Relaxed structures: TiPtAl

In TiPtAl, every Ti atom was replaced by Zr or Hf. Each began in the structure of TiPtAl, and the atoms and the lattice relaxed within its symmetry.

TiPtAl (P63/mmc), relaxed in MS0 (VASP):
{"group": "P6_3/mmc", "cell": {"a": 4.39, "c": 5.433}, "sites": [["Al", "2d", "1/3", "2/3", 0.75], ["Pt", "2c", "1/3", "2/3", 0.25], ["Ti", "2a", 0, 0, 0]]}

TiPtAl (P63/mmc), relaxed in r2SCAN+SOC (our DFT code):
{"group": "P6_3/mmc", "cell": {"a": 4.399, "c": 5.448}, "sites": [["Al", "2d", "1/3", "2/3", 0.75], ["Pt", "2c", "1/3", "2/3", 0.25], ["Ti", "2a", 0, 0, 0]]}

TiPtAl (P63/mmc), relaxed in HISS (our DFT code):
{"group": "P6_3/mmc", "cell": {"a": 4.399, "c": 5.397}, "sites": [["Al", "2d", "1/3", "2/3", 0.75], ["Pt", "2c", "1/3", "2/3", 0.25], ["Ti", "2a", 0, 0, 0]]}

ZrPtAl (P63/mmc), unstable to distortion according to a learned potential, relaxed in PBEsol (our DFT code):
{"group": "P6_3/mmc", "cell": {"a": 4.505, "c": 5.748}, "sites": [["Al", "2d", "1/3", "2/3", 0.75], ["Pt", "2c", "1/3", "2/3", 0.25], ["Zr", "2a", 0, 0, 0]]}

ZrPtAl (P63/mmc), unstable to distortion according to a learned potential, relaxed in MS0 (VASP):
{"group": "P6_3/mmc", "cell": {"a": 4.493, "c": 5.839}, "sites": [["Al", "2d", "1/3", "2/3", 0.75], ["Pt", "2c", "1/3", "2/3", 0.25], ["Zr", "2a", 0, 0, 0]]}

ZrPtAl (P63/mmc), unstable to distortion according to a learned potential, relaxed in r2SCAN+SOC (our DFT code):
{"group": "P6_3/mmc", "cell": {"a": 4.49, "c": 5.922}, "sites": [["Al", "2d", "1/3", "2/3", 0.75], ["Pt", "2c", "1/3", "2/3", 0.25], ["Zr", "2a", 0, 0, 0]]}

ZrPtAl (P63/mmc), unstable to distortion according to a learned potential, relaxed in HSE06 (our DFT code):
{"group": "P6_3/mmc", "cell": {"a": 4.507, "c": 5.844}, "sites": [["Al", "2d", "1/3", "2/3", 0.75], ["Pt", "2c", "1/3", "2/3", 0.25], ["Zr", "2a", 0, 0, 0]]}

HfPtAl (P63/mmc), unstable to distortion according to a learned potential, relaxed in PBEsol (our DFT code):
{"group": "P6_3/mmc", "cell": {"a": 4.462, "c": 5.791}, "sites": [["Al", "2d", "1/3", "2/3", 0.75], ["Hf", "2a", 0, 0, 0], ["Pt", "2c", "1/3", "2/3", 0.25]]}

HfPtAl (P63/mmc), unstable to distortion according to a learned potential, relaxed in MS0 (VASP):
{"group": "P6_3/mmc", "cell": {"a": 4.459, "c": 5.769}, "sites": [["Al", "2d", "1/3", "2/3", 0.75], ["Hf", "2a", 0, 0, 0], ["Pt", "2c", "1/3", "2/3", 0.25]]}

HfPtAl (P63/mmc), unstable to distortion according to a learned potential, relaxed in r2SCAN+SOC (our DFT code):
{"group": "P6_3/mmc", "cell": {"a": 4.376, "c": 6.174}, "sites": [["Al", "2d", "1/3", "2/3", 0.75], ["Hf", "2a", 0, 0, 0], ["Pt", "2c", "1/3", "2/3", 0.25]]}

HfPtAl (P63/mmc), unstable to distortion according to a learned potential, relaxed in HISS (our DFT code):
{"group": "P6_3/mmc", "cell": {"a": 4.33, "c": 6.347}, "sites": [["Al", "2d", "1/3", "2/3", 0.75], ["Hf", "2a", 0, 0, 0], ["Pt", "2c", "1/3", "2/3", 0.25]]}

HfPtAl (P63/mmc), unstable to distortion according to a learned potential, relaxed in HSE06 (our DFT code):
{"group": "P6_3/mmc", "cell": {"a": 4.354, "c": 6.306}, "sites": [["Al", "2d", "1/3", "2/3", 0.75], ["Hf", "2a", 0, 0, 0], ["Pt", "2c", "1/3", "2/3", 0.25]]}

HfPtAl (P63/mmc), held on the lattice of TiPtAl, relaxed in r2SCAN (our DFT code):
{"group": "P6_3/mmc", "cell": {"a": 4.407, "c": 5.441}, "sites": [["Al", "2d", "1/3", "2/3", 0.75], ["Hf", "2a", 0, 0, 0], ["Pt", "2c", "1/3", "2/3", 0.25]]}

HfPtAl (P63/mmc), held on the lattice of TiPtAl, relaxed in PBEsol (our DFT code):
{"group": "P6_3/mmc", "cell": {"a": 4.398, "c": 5.379}, "sites": [["Al", "2d", "1/3", "2/3", 0.75], ["Hf", "2a", 0, 0, 0], ["Pt", "2c", "1/3", "2/3", 0.25]]}

HfPtAl (P63/mmc), held on the lattice of TiPtAl, relaxed in MS0 (VASP):
{"group": "P6_3/mmc", "cell": {"a": 4.39, "c": 5.433}, "sites": [["Al", "2d", "1/3", "2/3", 0.75], ["Hf", "2a", 0, 0, 0], ["Pt", "2c", "1/3", "2/3", 0.25]]}

HfPtAl (P63/mmc), held on the lattice of TiPtAl, relaxed in r2SCAN+SOC (our DFT code):
{"group": "P6_3/mmc", "cell": {"a": 4.399, "c": 5.448}, "sites": [["Al", "2d", "1/3", "2/3", 0.75], ["Hf", "2a", 0, 0, 0], ["Pt", "2c", "1/3", "2/3", 0.25]]}

HfPtAl (P63/mmc), held on the lattice of TiPtAl, relaxed in HSE06 (our DFT code):
{"group": "P6_3/mmc", "cell": {"a": 4.405, "c": 5.419}, "sites": [["Al", "2d", "1/3", "2/3", 0.75], ["Hf", "2a", 0, 0, 0], ["Pt", "2c", "1/3", "2/3", 0.25]]}
